Cu3SbTe3Se (Cm)

This crystal was built from Cu3SbSe4 (I-42m) by replacing 75% of the Se by Te in an ordered pattern.

How was it computed?
Structure relaxed by PBEsol in the program VASP. Relaxed separately: the machine-learned potential PET-OMAD-S.

Computing times, on virtual CPUs of a shared Intel Xeon server
Method | k-points | One run
PBEsol (VASP) | 10×10×10 | 2.7 min on 16 CPUs
PET-OMAD-S | n/a | under 1 s on 1 CPU
One run is the wall time to compute the 8-atom cell from scratch, at fixed geometry with those k-points, plus any analysis of its bands, orbitals and charges, which differs between methods.

The density of states is a broadened average over interpolated bands, and can be 20% or more from the value at the Fermi level itself.

Where are the atoms?
The crystal is monoclinic (Cm). Its primitive cell in POSCAR format:
Cu3SbTe3Se
1.0
-2.9632 2.9632 5.8735
2.9778 -2.9778 5.8882
2.9568 2.9713 -5.8808
Cu Se Te Sb
3 1 3 1
Direct
0.9944 0.0178 0
0.2307 0.735 0.4763
0.7544 0.2587 0.5237
0.9115 0.3625 0
0.6335 0.6389 0.5456
0.368 0.9046 0
0.0879 0.0933 0.4544
0.5195 0.4893 0

What does the calculation predict?
Formation energy (eV/atom): PBEsol gives −0.048, PET-OMAD-S gives −0.038
Volume per atom (Å³): PBEsol gives 25.89, PET-OMAD-S gives 25.97
Bulk modulus (GPa): PET-OMAD-S gives 58
Density of states within 0.4 eV of E_F (states/eV per atom): PBEsol gives 0.41

It has no band gap in PBEsol, and the states at the Fermi level are mainly Te p and Cu d.

What is known of its stability?
At 0 K, PET-OMAD-S finds no imaginary vibration in a supercell of 64 atoms. Its PBEsol energy of mixing from Cu3SbSe4 and Cu3SbTe4 in the I-42m structure is +6 meV/atom.